Computed properties of Ga5AlSb6 (R3)

Ga5AlSb6 was built from Ga5AlN6 (R3; itself made from GaN by substitution) by replacing N by Sb.

VASP relaxed the cell in PBEsol, with PBE PAW potentials (Al, Ga_d, Sb), a 520 eV cutoff, Gaussian smearing of 0.02 eV. That geometry also served for the hybrid HSE06@PBE (GPAW) and r2SCAN (VASP). A copy was also relaxed with the machine-learned potential PET-OMat-S.

Computing times, on virtual CPUs of a shared server
Method | k-points | One run
PBEsol (VASP) | 5×5×5 | not given
r2SCAN (VASP) | 5×5×5 | not given
HSE06@PBE (GPAW) | 3×3×3 | 4.5 min on 8 CPUs
PET-OMat-S | n/a | under 1 s on 1 CPU
One run is the wall time to compute the 12-atom cell from scratch, at fixed geometry with those k-points, plus any analysis of its bands, orbitals and charges, which differs between methods.

Property | Method and value
Band gap (eV) | PBEsol gives 0.08, HSE06@PBE gives 0.69, r2SCAN gives 0.46
Formation energy (eV/atom) | PBEsol gives −0.107, PET-OMat-S gives −0.137
Volume per atom (Å³) | PBEsol gives 28.68, PET-OMat-S gives 30.08
Bulk modulus (GPa) | PET-OMat-S gives 44

The PBEsol gap is so narrow that the bands may be crossed or inverted.

At 0 K, PET-OMat-S finds no imaginary vibration at the zone centre.

data_Ga5AlSb6
_symmetry_space_group_name_H-M 'R3'
_symmetry_Int_Tables_number 146
_cell_length_a 7.474
_cell_length_b 7.474
_cell_length_c 21.343
_cell_angle_alpha 90
_cell_angle_beta 90
_cell_angle_gamma 120
loop_
_atom_site_label
_atom_site_fract_x
_atom_site_fract_y
_atom_site_fract_z
Sb1 0 0 0.6252
Sb2 0.3315 0.3339 0.1247
Sb3 0 0 0.2911
Sb4 0 0 0.9586
Al1 0 0 0.8333
Ga1 0 0 0.5006
Ga2 0.333 0.3339 0.0002
Ga3 0 0 0.1665

Al has 4 Sb at 2.66 to 2.68 Å; Ga has 4 Sb at 2.64 to 2.66 Å.